Relaxed structures: SrIn2S4

In SrIn2S4, a fraction x of the In atoms was replaced by Ga. Every composition used one cell of 14 atoms with 4 of these sites, and the atoms and the lattice relaxed.

SrIn2S4 (I422), relaxed in PBEsol+D3(BJ) (SIESTA):
{"group": "I422", "cell": {"a": 7.282, "c": 6.386}, "sites": [["In", "4c", 0, 0.5, 0], ["S", "8j", 0.1857, 0.3143, 0.75], ["Sr", "2a", 0, 0, 0]]}

Sr2In3GaS8 (P222), relaxed in PBEsol (VASP):
{"group": "P222", "cell": {"a": 6.312, "b": 7.374, "c": 7.416}, "sites": [["Ga", "1c", 0, 0.5, 0], ["In", "1d", 0, 0, 0.5], ["In", "1e", 0.5, 0.5, 0], ["In", "1f", 0.5, 0, 0.5], ["S", "4u", 0.2302, 0.3302, 0.1736], ["S", "4u", 0.2515, 0.1825, 0.6814], ["Sr", "1a", 0, 0, 0], ["Sr", "1h", 0.5, 0.5, 0.5]]}

Sr2In3GaS8 (P222), relaxed in r2SCAN (VASP):
{"group": "P222", "cell": {"a": 6.37, "b": 7.483, "c": 7.548}, "sites": [["Ga", "1c", 0, 0.5, 0], ["In", "1d", 0, 0, 0.5], ["In", "1e", 0.5, 0.5, 0], ["In", "1f", 0.5, 0, 0.5], ["S", "4u", 0.2303, 0.3331, 0.1693], ["S", "4u", 0.2518, 0.179, 0.6774], ["Sr", "1a", 0, 0, 0], ["Sr", "1h", 0.5, 0.5, 0.5]]}

SrInGaS4 (I222), relaxed in HSE06 (VASP):
{"group": "I222", "cell": {"a": 6.255, "b": 7.447, "c": 7.578}, "sites": [["Ga", "2d", 0, 0.5, 0], ["In", "2c", 0, 0, 0.5], ["S", "8k", 0.2292, 0.3316, 0.1691], ["Sr", "2a", 0, 0, 0]]}

SrInGaS4 (I222), relaxed in PBEsol (VASP):
{"group": "I222", "cell": {"a": 6.205, "b": 7.335, "c": 7.393}, "sites": [["Ga", "2d", 0, 0.5, 0], ["In", "2c", 0, 0, 0.5], ["S", "8k", 0.2285, 0.3287, 0.1756], ["Sr", "2a", 0, 0, 0]]}

SrInGaS4 (I222), relaxed in r2SCAN (VASP):
{"group": "I222", "cell": {"a": 6.259, "b": 7.438, "c": 7.528}, "sites": [["Ga", "2d", 0, 0.5, 0], ["In", "2c", 0, 0, 0.5], ["S", "8k", 0.2285, 0.3315, 0.1713], ["Sr", "2a", 0, 0, 0]]}

SrInGaS4 (I222), relaxed in PBEsol+D3(BJ) (SIESTA):
{"group": "I222", "cell": {"a": 6.174, "b": 7.229, "c": 7.249}, "sites": [["Ga", "2d", 0, 0.5, 0], ["In", "2c", 0, 0, 0.5], ["S", "8k", 0.2285, 0.3251, 0.1825], ["Sr", "2a", 0, 0, 0]]}

Sr2InGa3S8 (P222), relaxed in PBEsol (VASP):
{"group": "P222", "cell": {"a": 6.066, "b": 7.354, "c": 7.369}, "sites": [["Ga", "1c", 0, 0.5, 0], ["Ga", "1e", 0.5, 0.5, 0], ["Ga", "1f", 0.5, 0, 0.5], ["In", "1d", 0, 0, 0.5], ["S", "4u", 0.2487, 0.3341, 0.1658], ["S", "4u", 0.2705, 0.1726, 0.6781], ["Sr", "1a", 0, 0, 0], ["Sr", "1h", 0.5, 0.5, 0.5]]}

Sr2InGa3S8 (P222), relaxed in r2SCAN (VASP):
{"group": "P222", "cell": {"a": 6.114, "b": 7.461, "c": 7.491}, "sites": [["Ga", "1c", 0, 0.5, 0], ["Ga", "1e", 0.5, 0.5, 0], ["Ga", "1f", 0.5, 0, 0.5], ["In", "1d", 0, 0, 0.5], ["S", "4u", 0.2485, 0.3373, 0.1623], ["S", "4u", 0.2703, 0.1696, 0.6741], ["Sr", "1a", 0, 0, 0], ["Sr", "1h", 0.5, 0.5, 0.5]]}

SrGa2S4 (I422), relaxed in HSE06 (VASP):
{"group": "I422", "cell": {"a": 7.457, "c": 5.975}, "sites": [["Ga", "4c", 0, 0.5, 0], ["S", "8j", 0.1642, 0.3358, 0.75], ["Sr", "2a", 0, 0, 0]]}

SrGa2S4 (I422), relaxed in PBEsol (VASP):
{"group": "I422", "cell": {"a": 7.343, "c": 5.935}, "sites": [["Ga", "4c", 0, 0.5, 0], ["S", "8j", 0.1677, 0.3323, 0.75], ["Sr", "2a", 0, 0, 0]]}

SrGa2S4 (I422), relaxed in PBEsol+D3(BJ) (SIESTA):
{"group": "I422", "cell": {"a": 7.23, "c": 5.91}, "sites": [["Ga", "4c", 0, 0.5, 0], ["S", "8j", 0.1725, 0.3275, 0.75], ["Sr", "2a", 0, 0, 0]]}
